Relaxed structures: Li2HgGeS3Se

The Li and Hg atoms of Li2HgGeS3Se were arranged in different patterns on the sites that they share. All patterns used one cell of 16 atoms with 6 of these sites, and the atoms and the lattice relaxed.

Li2HgGeS3Se (Cm), relaxed in HSE06 (VASP):
{"group": "Cm", "cell": {"a": 7.978, "b": 7.892, "c": 6.851, "beta": 125.13}, "sites": [["Ge", "2a", 0.4842, 0.5, 0.482], ["Hg", "2a", 0.494, 0, 0.4887], ["Li", "4b", 0.0002, 0.237, 0.9986], ["S", "2a", 0.3869, 0.5, 0.7271], ["S", "4b", 0.3681, 0.2777, 0.2386], ["Se", "2a", 0.3444, 0, 0.7477]]}

Li2HgGeS3Se (Cm), relaxed in r2SCAN (VASP):
{"group": "Cm", "cell": {"a": 7.991, "b": 7.911, "c": 6.839, "beta": 125.37}, "sites": [["Ge", "2a", 0.0154, 0, 0.5177], ["Hg", "2a", 0.0064, 0.5, 0.5117], ["Li", "4b", 0.0004, 0.2365, 0.0017], ["S", "2a", 0.1117, 0, 0.2711], ["S", "4b", 0.1329, 0.2219, 0.7634], ["Se", "2a", 0.154, 0.5, 0.2496]]}

Li2HgGeS3Se (P1), P1 order with 67% unlike pairs, relaxed in HSE06 (VASP):
16
Lattice="-0.0738 -4.0521 -5.4877 -0.0401 4.0262 -5.4701 8.0924 0.0341 -0.0076" pbc="T T T"
Li 2.011 0.016 -8.341
Ge 5.921 0.021 -8.298
Se 7.88 -0.105 -6.999
S 4.099 0.1 -7.028
Li 8.005 -2.097 -5.46
Hg 3.961 -1.981 -5.546
Hg 8.024 2.075 -5.541
Li 3.976 1.926 -5.448
S 6.055 -2.163 -4.065
S 1.867 -1.818 -4.068
S 2.025 1.859 -4.052
S 5.93 2.238 -4.063
Li 6.114 0.046 -2.866
Ge 1.932 0.017 -2.815
Se 3.891 -0.109 -1.516
S 0.11 0.096 -1.545

Li2HgGeS3Se (P1), P1 order with 67% unlike pairs, relaxed in PBEsol (GPAW):
16
Lattice="-0.0798 -4.0534 -5.4604 -0.0298 4.0158 -5.4345 8.0863 0.0503 -0.0106" pbc="T T T"
Li 2.011 0.017 -8.31
Ge 5.924 0.027 -8.245
S 4.08 0.101 -6.983
Se 7.895 -0.105 -6.949
Hg 3.958 -1.977 -5.52
Hg 8.026 2.083 -5.512
Li 7.995 -2.1 -5.425
Li 3.977 1.909 -5.407
S 6.042 -2.132 -4.051
S 1.867 -1.821 -4.061
S 5.935 2.239 -4.053
S 2.024 1.878 -4.033
Li 6.109 0.061 -2.867
Ge 1.935 0.021 -2.792
Se 3.906 -0.111 -1.496
S 0.091 0.095 -1.53

Li2HgGeS3Se (P1), P1 order with 67% unlike pairs, relaxed in r2SCAN (VASP):
16
Lattice="-0.0698 -4.0536 -5.4831 -0.0346 4.0278 -5.4657 8.0925 0.0356 -0.0146" pbc="T T T"
Li 2.018 0.025 -8.339
Ge 5.93 0.024 -8.295
Se 7.895 -0.116 -6.997
S 4.102 0.108 -7.027
Li 8 -2.107 -5.46
Hg 3.967 -1.983 -5.549
Hg 8.031 2.075 -5.548
Li 3.972 1.916 -5.444
S 6.065 -2.153 -4.06
S 1.863 -1.818 -4.071
S 5.927 2.24 -4.07
S 2.037 1.87 -4.044
Li 6.117 0.055 -2.872
Ge 1.936 0.019 -2.814
Se 3.901 -0.121 -1.515
S 0.108 0.103 -1.545

Li2HgGeS3Se (Cc), relaxed in PBEsol (GPAW):
{"group": "Cc", "cell": {"a": 10.833, "b": 8.078, "c": 8.117, "beta": 90.58}, "sites": [["Ge", "4a", 0.0069, 0.2508, 0.2426], ["Hg", "4a", 0.2668, 0.0033, 0.497], ["Li", "4a", 0.0111, 0.2656, 0.759], ["Li", "4a", 0.2359, 0.4845, 0.4987], ["S", "4a", 0.1182, 0.012, 0.2452], ["S", "4a", 0.1247, 0.4712, 0.2463], ["S", "4a", 0.3898, 0.2667, 0.5136], ["Se", "4a", 0.3866, 0.2748, 0.9837]]}

Li2HgGeS3Se (Cc), relaxed in r2SCAN (VASP):
{"group": "Cc", "cell": {"a": 10.913, "b": 8.112, "c": 8.105, "beta": 90.68}, "sites": [["Ge", "4a", 0.0074, 0.2509, 0.2421], ["Hg", "4a", 0.2685, 0.0035, 0.4942], ["Li", "4a", 0.0109, 0.2634, 0.7587], ["Li", "4a", 0.2369, 0.4855, 0.5024], ["S", "4a", 0.1169, 0.0142, 0.2435], ["S", "4a", 0.1224, 0.4707, 0.2487], ["S", "4a", 0.3903, 0.267, 0.5143], ["Se", "4a", 0.3869, 0.2742, 0.9822]]}

Li2HgGeS3Se (P1), P1 order with 50% unlike pairs, relaxed in PBEsol (GPAW):
16
Lattice="-0.067 -3.9834 -5.5297 -0.0461 3.9688 -5.5196 8.0114 0.021 -0.0076" pbc="T T T"
Li 2.084 0.118 -8.452
Ge 5.85 0.019 -8.34
Se 7.875 -0.17 -7.13
S 4.073 0.006 -7.065
Li 3.918 1.839 -5.58
Hg 0.025 1.898 -5.596
Li 3.923 -1.792 -5.522
Li -0.037 -2.063 -5.436
S 5.934 -2.195 -4.225
S 1.949 -1.756 -4.177
S 5.882 2.184 -4.19
S 2.031 1.889 -4.073
Ge 1.913 0.002 -2.871
Hg 5.846 -0.059 -2.812
S 0.09 0.083 -1.514
Se 3.698 0.041 -1.301

Li2HgGeS3Se (P1), P1 order with 50% unlike pairs, relaxed in r2SCAN (VASP):
16
Lattice="-0.0634 -4.0022 -5.5393 -0.0537 3.9861 -5.528 8.0373 0.0099 -0.0049" pbc="T T T"
Ge 5.854 0.014 -8.362
Li 2.086 0.102 -8.437
Se 7.875 -0.166 -7.151
S 4.102 0.023 -7.069
Hg 0.021 1.897 -5.59
Li 3.929 1.867 -5.581
Li -0.029 -2.055 -5.469
Li 3.929 -1.808 -5.545
S 5.958 -2.232 -4.244
S 1.954 -1.77 -4.17
S 5.884 2.199 -4.18
S 2.044 1.875 -4.07
Ge 1.921 -0.012 -2.883
Hg 5.867 -0.101 -2.803
S 0.114 0.085 -1.524
Se 3.701 0.037 -1.316
